Tetragonal Hg2TiMnO6 from first principles

Hg2TiMnO6 was derived from Cd2TiMnO6 (P4/mmm; itself made from SrTiO3 by substitution) by replacing Cd by Hg.

How was it computed?
VASP relaxed the cell in PBE, with PBE PAW potentials (O, Ti_sv, Mn_pv, Hg), a 520 eV cutoff, Gaussian smearing of 0.1 eV. That geometry also served for local-orbital PBE+U (GPAW; U = 3.9 eV on Mn 3d). A copy was also relaxed with the machine-learned potential SevenNet-l3i5.

Computing times, on virtual CPUs of a shared server
Method | k-points | One run
PBE (VASP) | 9×9×5 | 2.9 min on 6 CPUs
SevenNet-l3i5 | n/a | 1.2 s on 1 CPU
One run is the wall time to compute the 10-atom cell from scratch, at fixed geometry with those k-points, plus any analysis of its bands, orbitals and charges, which differs between methods.

A machine-learned potential finds that this structure, once disturbed, distorts and gains at least 124 meV per atom. The density of states is a broadened average over interpolated bands, and can be 20% or more from the value at the Fermi level itself. The orbitals' densities at the program's own Fermi level add up to more than the PBE density of states. Two such values in three are over 10% too low, and some by half. PBE often misses the gap of magnetic compounds like this one. The formation energy's elemental references include antiferromagnetic fcc Mn. The spins were started parallel, and another order may lie lower.

Where are the atoms?
data_Hg2TiMnO6
_symmetry_space_group_name_H-M 'P4/mmm'
_symmetry_Int_Tables_number 123
_cell_length_a 3.879
_cell_length_b 3.879
_cell_length_c 7.66
_cell_angle_alpha 90
_cell_angle_beta 90
_cell_angle_gamma 90
loop_
_atom_site_label
_atom_site_fract_x
_atom_site_fract_y
_atom_site_fract_z
O1 0 0.5 0
O2 0.5 0.5 0.2424
O3 0 0.5 0.5
Ti1 0.5 0.5 0.5
Mn1 0.5 0.5 0
Hg1 0 0 0.2427

What is known of its stability?
At 0 K, SevenNet-l3i5 finds it unstable, with imaginary vibration at the zone centre (down to 190i cm⁻¹).

What does the calculation predict?
Property | PBE | PBE+U | SevenNet-l3i5
Formation energy (eV/atom) | −1.294 | n/a | n/a
Spin moment per atom (μB) | 0.30 | 0.32 | n/a
Volume per atom (Å³) | 11.52 | n/a | 11.76
Density of states at E_F (states/eV per atom) | 0.21 | 0.31 | n/a

It has no band gap in PBE, and the states at the Fermi level are mainly O p and Mn d.